Relaxed structures: Hf2SnSiO8

In Hf2SnSiO8, a fraction x of the Si atoms was replaced by Ge. Every composition used one cell of 24 atoms with 2 of these sites, and the atoms and the lattice relaxed.

Hf2SnSiO8 (Immm), relaxed in PBE (VASP):
{"group": "Immm", "cell": {"a": 6.207, "b": 6.656, "c": 6.662}, "sites": [["Hf", "4e", 0.249, 0.5, 0.5], ["O", "4i", 0, 0, 0.1989], ["O", "4j", 0, 0.5, 0.2902], ["O", "8n", 0.2174, 0.3156, 0], ["Si", "2d", 0, 0.5, 0], ["Sn", "2c", 0, 0, 0.5]]}
